Relaxed structures: InGaBP3

In InGaBP3, every P atom was replaced by As or Sb. Each began in the structure of InGaBP3, and the atoms and the lattice relaxed within its symmetry.

InGaBAs3 (P3m1), held on the lattice of InGaBP3, relaxed in PBEsol (VASP):
{"group": "P3m1", "cell": {"a": 3.726, "c": 9.369}, "sites": [["As", "1a", 0, 0, 0.7381], ["As", "1b", "1/3", "2/3", 0.127], ["As", "1c", "2/3", "1/3", 0.397], ["B", "1b", "1/3", "2/3", 0.3397], ["Ga", "1c", "2/3", "1/3", 0.6464], ["In", "1a", 0, 0, 0.0018]]}
